Relaxed structures: PbCdSn2Te4

One point defect at a time was put into PbCdSn2Te4: Cd vacancy; Pb vacancy; Cd-on-Pb antisite. The perfect cell has 32 atoms. Its lattice was held, and the atoms relaxed.

A neutral Cd vacancy in PbCdSn2Te4 (P2/m), 32-atom cell, relaxed in r2SCAN:
{"group": "C2/m", "cell": {"a": 17.877, "b": 8.998, "c": 12.689, "beta": 90.42}, "sites": [["Cd", "2d", 0, 0.5, 0.5], ["Cd", "4i", 0.2482, 0.5, 0.0025], ["Pb", "8j", 0.1237, 0.2469, 0.2527], ["Sn", "2a", 0, 0, 0], ["Sn", "2b", 0, 0.5, 0], ["Sn", "4i", 0.237, 0.5, 0.5037], ["Sn", "8j", 0.1241, 0.2468, 0.7468], ["Te", "4i", 0.0036, 0.5, 0.7508], ["Te", "4i", 0.0042, 0, 0.7525], ["Te", "4i", 0.2475, 0.5, 0.7556], ["Te", "4i", 0.2476, 0, 0.7545], ["Te", "8j", 0.1201, 0.2628, 0.5053], ["Te", "8j", 0.1298, 0.2492, 0.9988]]}

A neutral Cd vacancy in PbCdSn2Te4 (P2/m), 32-atom cell, relaxed in PBEsol:
{"group": "C2/m", "cell": {"a": 17.678, "b": 8.857, "c": 12.511, "beta": 90.33}, "sites": [["Cd", "2d", 0, 0.5, 0.5], ["Cd", "4i", 0.2495, 0.5, 0.0022], ["Pb", "8j", 0.123, 0.2467, 0.2526], ["Sn", "2a", 0, 0, 0], ["Sn", "2b", 0, 0.5, 0], ["Sn", "4i", 0.2419, 0.5, 0.5026], ["Sn", "8j", 0.1251, 0.2473, 0.7474], ["Te", "4i", 0.0041, 0.5, 0.7489], ["Te", "4i", 0.0048, 0, 0.7506], ["Te", "4i", 0.2479, 0.5, 0.7556], ["Te", "4i", 0.248, 0, 0.7525], ["Te", "8j", 0.1216, 0.2604, 0.5046], ["Te", "8j", 0.1307, 0.2499, 0.9982]]}

A neutral Pb vacancy in PbCdSn2Te4 (P2/m), 32-atom cell, relaxed in r2SCAN:
{"group": "C2/m", "cell": {"a": 17.877, "b": 8.998, "c": 12.689, "beta": 90.42}, "sites": [["Cd", "8j", 0.1237, 0.2471, 0.7509], ["Pb", "2b", 0, 0.5, 0], ["Pb", "4i", 0.2493, 0.5, 0.4996], ["Sn", "2c", 0, 0, 0.5], ["Sn", "2d", 0, 0.5, 0.5], ["Sn", "4i", 0.2428, 0.5, 0.0039], ["Sn", "8j", 0.1222, 0.2355, 0.2421], ["Te", "4i", 0.0011, 0, 0.2483], ["Te", "4i", 0.0129, 0.5, 0.7474], ["Te", "4i", 0.2361, 0, 0.7544], ["Te", "4i", 0.2488, 0, 0.2437], ["Te", "8j", 0.1219, 0.2503, 0.5068], ["Te", "8j", 0.1278, 0.2514, 0.9983]]}

A neutral Pb vacancy in PbCdSn2Te4 (P2/m), 32-atom cell, relaxed in PBEsol:
{"group": "C2/m", "cell": {"a": 17.678, "b": 8.857, "c": 12.511, "beta": 90.33}, "sites": [["Cd", "8j", 0.1246, 0.2462, 0.7524], ["Pb", "2b", 0, 0.5, 0], ["Pb", "4i", 0.2499, 0, 0.4999], ["Sn", "2c", 0, 0, 0.5], ["Sn", "2d", 0, 0.5, 0.5], ["Sn", "4i", 0.2421, 0.5, 0.001], ["Sn", "8j", 0.1224, 0.2439, 0.2458], ["Te", "4i", 0.0033, 0, 0.7516], ["Te", "4i", 0.0065, 0.5, 0.7471], ["Te", "4i", 0.2446, 0, 0.7534], ["Te", "4i", 0.246, 0.5, 0.7552], ["Te", "8j", 0.1221, 0.25, 0.5051], ["Te", "8j", 0.127, 0.2466, 0.9964]]}

A neutral Cd-on-Pb antisite in PbCdSn2Te4 (P2/m), 32-atom cell, relaxed in r2SCAN:
{"group": "C2/m", "cell": {"a": 17.877, "b": 8.998, "c": 12.689, "beta": 90.42}, "sites": [["Cd", "2a", 0, 0, 0], ["Cd", "8j", 0.1243, 0.2495, 0.7508], ["Pb", "2b", 0, 0.5, 0], ["Pb", "4i", 0.25, 0, 0.4996], ["Sn", "2c", 0, 0, 0.5], ["Sn", "2d", 0, 0.5, 0.5], ["Sn", "4i", 0.249, 0.5, 0.0008], ["Sn", "8j", 0.1252, 0.2493, 0.2487], ["Te", "4i", 0.0037, 0, 0.7549], ["Te", "4i", 0.0043, 0.5, 0.7474], ["Te", "4i", 0.2444, 0.5, 0.752], ["Te", "4i", 0.2451, 0, 0.7537], ["Te", "8j", 0.1221, 0.2497, 0.5045], ["Te", "8j", 0.1239, 0.24, 0.9965]]}

A neutral Cd-on-Pb antisite in PbCdSn2Te4 (P2/m), 32-atom cell, relaxed in PBEsol:
{"group": "C2/m", "cell": {"a": 17.678, "b": 8.857, "c": 12.511, "beta": 90.33}, "sites": [["Cd", "2a", 0, 0, 0], ["Cd", "8j", 0.1242, 0.2498, 0.7507], ["Pb", "2b", 0, 0.5, 0], ["Pb", "4i", 0.2499, 0.5, 0.5], ["Sn", "2c", 0, 0, 0.5], ["Sn", "2d", 0, 0.5, 0.5], ["Sn", "4i", 0.2474, 0.5, 0.0003], ["Sn", "8j", 0.1254, 0.2497, 0.2492], ["Te", "4i", 0.0041, 0, 0.7554], ["Te", "4i", 0.0047, 0.5, 0.7475], ["Te", "4i", 0.244, 0.5, 0.752], ["Te", "4i", 0.2445, 0, 0.7535], ["Te", "8j", 0.1221, 0.2496, 0.5048], ["Te", "8j", 0.124, 0.2398, 0.996]]}
